Cubic Cu4NBr from first principles

This crystal was modelled from Cu4NF (P-43m; itself made from Ag2O by substitution) by replacing F by Br.

How was it computed?
Structure relaxed by PBEsol in the program VASP. Also run on that structure: the hybrid PBE0 (VASP) and PBE+U (Quantum ESPRESSO; U = 6 eV on Cu 3d with atomic projectors). Relaxed separately: the machine-learned potential SevenNet-l3i5.

Computing times, on virtual CPUs of a shared server
Method | k-points | One run
PBEsol (VASP) | 6×6×6 | not given
PBE+U (Quantum ESPRESSO) | 6×6×6 | 2.1 min on 1 CPU
r2SCAN (Quantum ESPRESSO) | 6×6×6 | 3.8 min on 4 CPUs
PBE0 (VASP) | 3×3×3 | not given
SevenNet-l3i5 | n/a | under 1 s on 1 CPU
One run is the wall time to compute the 6-atom cell from scratch, at fixed geometry with those k-points, plus any analysis of its bands, orbitals and charges, which differs between methods.

A machine-learned potential finds that this structure, once disturbed, distorts and gains at least 152 meV per atom. The formation energy's elemental references include the Br2 molecule.

Where are the atoms?
The crystal is cubic (P-43m). Its primitive cell in extended XYZ format, in Å:
6
Lattice="4.699 0 0 0 4.699 0 0 0 4.699" pbc="T T T"
N 0 0 0
Br 2.349 2.349 2.349
Cu 1.035 1.035 3.664
Cu 3.664 1.035 1.035
Cu 1.035 3.664 1.035
Cu 3.664 3.664 3.664

What does the calculation predict?
Band gap (eV): PBEsol gives 0.81, PBE0 gives 2.71, PBE+U gives 1.06
Formation energy (eV/atom): PBEsol gives 0.375, SevenNet-l3i5 gives 0.451
Volume per atom (Å³): PBEsol gives 17.29, SevenNet-l3i5 gives 18.01
Harmonic-mean electron mass (m_e): PBEsol gives 0.447, PBE+U gives 0.373
Harmonic-mean hole mass (m_e): PBE+U gives 0.92
Highest TO phonon at Γ (cm⁻¹): PBEsol gives 695, SevenNet-l3i5 gives 450

In PBEsol the gap is indirect; the valence edge is mainly Cu d; the conduction edge is mainly Cu d.

What is known of its stability?
At 0 K, PBEsol finds it unstable against strain. In PBEsol it is unstable against its elements.